Cubic NbPt3 from first principles

NbPt3 was built from VPt3 (Pm-3m) by replacing V by Nb.

The geometry is from PBEsol (VASP, 500 eV cutoff) under symmetry constraints. Values from the machine-learned potential MACE-MPA-0 and r2SCAN (our DFT code) follow a separate relaxation.

Computing times, on virtual CPUs of a shared Intel Xeon (Granite Rapids) server
Method | k-points | One run
PBEsol (VASP) | 10×10×10 | not given
r2SCAN (our DFT code) | 10×10×10 | 9.2 s on 1 CPU
MACE-MPA-0 | n/a | under 1 s on 1 CPU
One run is the wall time to compute the 4-atom cell from scratch, at fixed geometry with those k-points, plus any analysis of its bands, orbitals and charges, which differs between methods.

The Fermi velocity is from interpolated bands, which at times puts it 10 to 20% too low. The density of states is a broadened average over interpolated bands, and can be 20% or more from the value at the Fermi level itself.

data_NbPt3
_symmetry_space_group_name_H-M 'Pm-3m'
_symmetry_Int_Tables_number 221
_cell_length_a 3.949
_cell_length_b 3.949
_cell_length_c 3.949
_cell_angle_alpha 90
_cell_angle_beta 90
_cell_angle_gamma 90
loop_
_atom_site_label
_atom_site_fract_x
_atom_site_fract_y
_atom_site_fract_z
Nb1 0 0 0
Pt1 0 0.5 0.5

Formation energy (eV/atom): PBEsol gives −0.538, MACE-MPA-0 gives −0.498, r2SCAN gives −0.556
Volume per atom (Å³): PBEsol gives 15.40, MACE-MPA-0 gives 15.98, r2SCAN gives 15.69
Bulk modulus (GPa): PBEsol gives 281, MACE-MPA-0 gives 232, r2SCAN gives 269
Density of states at E_F (states/eV per atom): PBEsol gives 1.34, r2SCAN gives 1.29
Shear modulus (GPa): PBEsol gives 90, MACE-MPA-0 gives 76, r2SCAN gives 78
Debye temperature from elasticity (K): PBEsol gives 299, MACE-MPA-0 gives 275, r2SCAN gives 279
Highest phonon at Γ (cm⁻¹): PBEsol gives 171, MACE-MPA-0 gives 146, r2SCAN gives 165
Mean Fermi velocity (10⁵ m/s): PBEsol gives 2.5, r2SCAN gives 2.6

It has no band gap in PBEsol, and the states at the Fermi level are mainly Nb d and Pt d.

At 0 K, PBEsol finds no imaginary vibration at the zone centre.